Relaxed structures: ReSTe

In ReSTe, every Re atom was replaced by Mn, Sn or Pt. Each began in the structure of ReSTe, and the atoms and the lattice relaxed within its symmetry.

MnSTe (F-43m), relaxed in HISS (our DFT code):
{"group": "F-43m", "cell": {"a": 9.587}, "sites": [["Mn", "16e", 0.1543, 0.1543, 0.3457], ["S", "16e", 0.1268, 0.1268, 0.1268], ["Te", "16e", 0.1201, 0.3799, 0.8799]]}

SnSTe (F-43m), relaxed in HISS (our DFT code):
{"group": "F-43m", "cell": {"a": 11.121}, "sites": [["S", "16e", 0.1378, 0.1378, 0.1378], ["Sn", "16e", 0.1313, 0.1313, 0.3687], ["Te", "16e", 0.1305, 0.1305, 0.6305]]}

PtSTe (F-43m), relaxed in HISS (our DFT code):
{"group": "F-43m", "cell": {"a": 10.57}, "sites": [["Pt", "16e", 0.1316, 0.1316, 0.3684], ["S", "16e", 0.1425, 0.1425, 0.1425], ["Te", "16e", 0.1178, 0.1178, 0.6178]]}

MnSTe (F-43m), held on the lattice of ReSTe, relaxed in r2SCAN (our DFT code):
{"group": "F-43m", "cell": {"a": 10.136}, "sites": [["Mn", "16e", 0.1553, 0.1553, 0.3447], ["S", "16e", 0.1314, 0.1314, 0.1314], ["Te", "16e", 0.1167, 0.1167, 0.6167]]}

MnSTe (F-43m), held on the lattice of ReSTe, relaxed in PBEsol (our DFT code):
{"group": "F-43m", "cell": {"a": 10.028}, "sites": [["Mn", "16e", 0.1556, 0.1556, 0.3444], ["S", "16e", 0.1299, 0.1299, 0.1299], ["Te", "16e", 0.1171, 0.1171, 0.6171]]}

MnSTe (F-43m), held on the lattice of ReSTe, relaxed in TM (VASP):
{"group": "F-43m", "cell": {"a": 10.029}, "sites": [["Mn", "16e", 0.0946, 0.0946, 0.0946], ["S", "16e", 0.1212, 0.1212, 0.8788], ["Te", "16e", 0.1333, 0.1333, 0.3667]]}

MnSTe (F-43m), held on the lattice of ReSTe, relaxed in HISS (our DFT code):
{"group": "F-43m", "cell": {"a": 10.035}, "sites": [["Mn", "16e", 0.0945, 0.0945, 0.0945], ["S", "16e", 0.117, 0.117, 0.883], ["Te", "16e", 0.1329, 0.1329, 0.3671]]}
